Relaxed structures: GdVO4

In GdVO4, one V atom in 6 was replaced by Si or Ir. All runs used one cell of 36 atoms, in which the atoms and the lattice relaxed.

Si substituting for V in GdVO4 (I41/amd), 1 in 6, spin-polarized, relaxed in PBEsol:
{"group": "I-4m2", "cell": {"a": 7.165, "c": 18.835}, "sites": [["Gd", "2b", 0, 0, 0.5], ["Gd", "2c", 0, 0.5, 0.25], ["Gd", "4e", 0, 0, 0.1678], ["Gd", "4f", 0, 0.5, 0.5852], ["O", "8i", 0, 0.1833, 0.609], ["O", "8i", 0, 0.1833, 0.942], ["O", "8i", 0, 0.1836, 0.2757], ["O", "8i", 0, 0.3163, 0.4743], ["O", "8i", 0, 0.3165, 0.1411], ["O", "8i", 0, 0.3221, 0.8049], ["Si", "2d", 0, 0.5, 0.75], ["V", "2a", 0, 0, 0], ["V", "4e", 0, 0, 0.3333], ["V", "4f", 0, 0.5, 0.0832]]}

Si substituting for V in GdVO4 (I41/amd), 1 in 6, spin-polarized, relaxed in r2SCAN:
{"group": "I-4m2", "cell": {"a": 7.194, "c": 18.97}, "sites": [["Gd", "2b", 0, 0, 0.5], ["Gd", "2c", 0, 0.5, 0.25], ["Gd", "4e", 0, 0, 0.1678], ["Gd", "4f", 0, 0.5, 0.585], ["O", "8i", 0, 0.1826, 0.9424], ["O", "8i", 0, 0.1827, 0.6095], ["O", "8i", 0, 0.1829, 0.2761], ["O", "8i", 0, 0.3171, 0.1407], ["O", "8i", 0, 0.3171, 0.474], ["O", "8i", 0, 0.3232, 0.8039], ["Si", "2d", 0, 0.5, 0.75], ["V", "2a", 0, 0, 0], ["V", "4e", 0, 0, 0.3332], ["V", "4f", 0, 0.5, 0.0832]]}

Ir substituting for V in GdVO4 (I41/amd), 1 in 6, spin-polarized, relaxed in PBEsol:
{"group": "I-4m2", "cell": {"a": 7.197, "c": 19.066}, "sites": [["Gd", "2b", 0, 0, 0.5], ["Gd", "2c", 0, 0.5, 0.25], ["Gd", "4e", 0, 0, 0.1663], ["Gd", "4f", 0, 0.5, 0.5792], ["Ir", "2d", 0, 0.5, 0.75], ["O", "8i", 0, 0.1819, 0.2759], ["O", "8i", 0, 0.1819, 0.6084], ["O", "8i", 0, 0.1823, 0.9429], ["O", "8i", 0, 0.3169, 0.4725], ["O", "8i", 0, 0.3174, 0.8174], ["O", "8i", 0, 0.3174, 0.1419], ["V", "2a", 0, 0, 0], ["V", "4e", 0, 0, 0.3341], ["V", "4f", 0, 0.5, 0.0848]]}

Ir substituting for V in GdVO4 (I41/amd), 1 in 6, spin-polarized, relaxed in r2SCAN:
{"group": "I-4m2", "cell": {"a": 7.224, "c": 19.212}, "sites": [["Gd", "2b", 0, 0, 0.5], ["Gd", "2c", 0, 0.5, 0.25], ["Gd", "4e", 0, 0, 0.1662], ["Gd", "4f", 0, 0.5, 0.5794], ["Ir", "2d", 0, 0.5, 0.75], ["O", "8i", 0, 0.1813, 0.6089], ["O", "8i", 0, 0.1813, 0.2763], ["O", "8i", 0, 0.1817, 0.9434], ["O", "8i", 0, 0.3173, 0.8167], ["O", "8i", 0, 0.3175, 0.4722], ["O", "8i", 0, 0.3181, 0.1413], ["V", "2a", 0, 0, 0], ["V", "4e", 0, 0, 0.334], ["V", "4f", 0, 0.5, 0.0847]]}
